Relaxed structures: LaTaO4

One point defect at a time was put into LaTaO4: O vacancy (site 2 of 4); H interstitial. The perfect cell has 24 atoms. Its lattice was held, and the atoms relaxed.

A neutral O vacancy (site 2 of 4) in LaTaO4 (Cmc21), 24-atom cell, relaxed in PBEsol (VASP):
23
Lattice="-3.9445 0 5.5997 3.9445 0 5.5997 -1.9722 7.3381 0" pbc="T T T"
La -1.967 4.859 0.985
O -0.014 1.233 1.302
O -1.984 2.899 2.359
O 0.001 4.865 2.597
O -1.963 0.398 3.063
O 1.963 0.46 3.107
La -0.006 2.634 3.727
Ta -3.947 6.089 4.041
Ta -0.001 6.157 4.06
O -1.965 6.085 4.25
O -3.956 4.39 5.199
O -1.952 2.392 5.254
O 1.952 2.376 5.259
O 0.01 4.479 5.262
O -3.946 6.839 5.971
La -1.981 4.862 6.571
Ta 1.976 1.243 6.759
Ta -1.965 1.258 6.782
O 0.016 1.204 6.935
O -1.961 2.911 7.933
O -0.004 4.886 8.152
La 0.007 2.544 9.334
O -1.982 6.111 9.848

A neutral H interstitial in LaTaO4 (Cmc21), 24-atom cell, relaxed in PBEsol (VASP):
25
Lattice="-3.9445 0 5.5997 3.9445 0 5.5997 -1.9722 7.3381 0" pbc="T T T"
La -1.876 4.625 0.96
O 0.018 0.836 1.322
O 0.231 4.986 2.285
O -1.735 2.808 2.433
O -2.082 0.388 3.112
O -1.905 5.955 3.809
Ta -3.905 5.952 3.922
Ta 0.106 5.975 3.944
La -0.039 1.961 4.12
O 0.064 4.251 4.995
O -3.881 4.358 5.115
O 2.122 2.362 5.342
O -2.077 2.376 5.355
O -0.216 6.809 5.82
O -3.635 6.9 5.757
La -1.844 4.821 6.291
Ta -1.995 1.107 6.83
Ta 2.022 1.148 6.846
O 0.007 1.47 6.851
O -0.031 4.733 8.004
O -2.292 2.894 8.072
H -2.955 3.693 8.071
O -1.806 0.461 8.727
La 0.028 2.454 9.29
O -1.908 5.989 9.825
